Relaxed structures: BaRh2Ge2

Films of BaRh2Ge2 with (101) faces were cut to different thicknesses. Each has the bulk's composition, and bare surfaces. The in-plane lattice was held at the bulk's, and all atoms relaxed.

The (101) surface of BaRh2Ge2 (I4/mmm), 3.9 Å film, relaxed in r2SCAN:
5
Lattice="6.7775 0.0612 0 -1.3293 3.9706 0 0 0 15.8009" pbc="T T F"
Ge 0.987 2.538 6.301
Rh 2.237 0.749 7.171
Ba 4.078 3.573 7.9
Rh 0.471 2.365 8.63
Ge 1.72 0.576 9.5

The (101) surface of BaRh2Ge2 (I4/mmm), 3.9 Å film, relaxed in PBEsol:
5
Lattice="6.5678 -0.0006 0 -1.3242 3.9554 0 0 0 15.8009" pbc="T T F"
Ge 0.933 2.512 6.285
Rh 2.187 0.732 7.182
Ba 3.92 3.512 7.9
Rh 0.409 2.336 8.619
Ge 1.663 0.557 9.515

The (101) surface of BaRh2Ge2 (I4/mmm), 7.9 Å film, relaxed in r2SCAN:
10
Lattice="6.7775 0.0612 0 -1.3293 3.9706 0 0 0 19.731" pbc="T T F"
Ge 0.495 2.373 6.629
Rh 2.031 0.68 7.212
Ba 3.998 3.546 7.555
Rh 0.783 2.47 9.038
Ge 2.6 0.87 9.526
Ge 5.515 1.846 10.205
Rh 0.554 0.186 10.692
Ba 2.788 3.141 12.176
Rh 6.084 2.037 12.519
Ge 0.843 0.282 13.102

The (101) surface of BaRh2Ge2 (I4/mmm), 7.9 Å film, relaxed in PBEsol:
10
Lattice="6.5678 -0.0006 0 -1.3242 3.9554 0 0 0 19.731" pbc="T T F"
Ge 0.478 2.359 6.644
Rh 1.975 0.661 7.26
Ba 3.844 3.486 7.525
Rh 0.764 2.455 9.068
Ge 2.588 0.866 9.559
Ge 5.252 1.758 10.172
Rh 0.508 0.17 10.663
Ba 2.672 3.094 12.206
Rh 5.865 1.963 12.471
Ge 0.794 0.266 13.087

The (101) surface of BaRh2Ge2 (I4/mmm), 11.8 Å film, relaxed in r2SCAN:
15
Lattice="6.7775 0.0612 0 -1.3293 3.9706 0 0 0 23.661" pbc="T T F"
Ge 0.366 2.33 6.501
Rh 1.903 0.637 7.076
Ba 4.006 3.549 7.68
Rh 0.681 2.436 8.925
Ge 2.478 0.83 9.364
Ge 5.654 1.893 10.427
Rh 0.64 0.214 10.843
Ba 2.708 3.114 11.83
Rh 6.105 2.044 12.818
Ge 1.091 0.365 13.234
Ge 4.266 1.428 14.297
Rh 4.735 3.793 14.736
Ba 1.41 2.68 15.981
Rh 4.842 1.621 16.585
Ge 5.049 3.898 17.16

The (101) surface of BaRh2Ge2 (I4/mmm), 11.8 Å film, relaxed in PBEsol:
15
Lattice="6.5678 -0.0006 0 -1.3242 3.9554 0 0 0 23.661" pbc="T T F"
Ge 0.508 2.369 6.49
Rh 1.976 0.662 7.134
Ba 3.946 3.521 7.641
Rh 0.721 2.441 8.953
Ge 2.509 0.84 9.425
Ge 5.441 1.821 10.409
Rh 0.638 0.214 10.852
Ba 2.596 3.068 11.83
Rh 5.878 1.968 12.809
Ge 1.075 0.36 13.252
Ge 4.007 1.342 14.236
Rh 4.471 3.696 14.708
Ba 1.246 2.616 16.02
Rh 4.54 1.52 16.527
Ge 4.684 3.767 17.171

The (101) surface of BaRh2Ge2 (I4/mmm), 11.8 Å film, relaxed in r2SCAN+SOC:
15
Lattice="6.7706 0.0581 0 -1.3297 3.972 0 0 0 23.661" pbc="T T F"
Ge 0.373 2.333 6.497
Rh 1.905 0.638 7.077
Ba 4.005 3.549 7.677
Rh 0.682 2.437 8.924
Ge 2.479 0.83 9.365
Ge 5.647 1.891 10.425
Rh 0.64 0.214 10.843
Ba 2.704 3.114 11.83
Rh 6.097 2.041 12.818
Ge 1.09 0.365 13.236
Ge 4.258 1.426 14.296
Rh 4.725 3.791 14.737
Ba 1.402 2.678 15.984
Rh 4.832 1.618 16.584
Ge 5.034 3.894 17.164
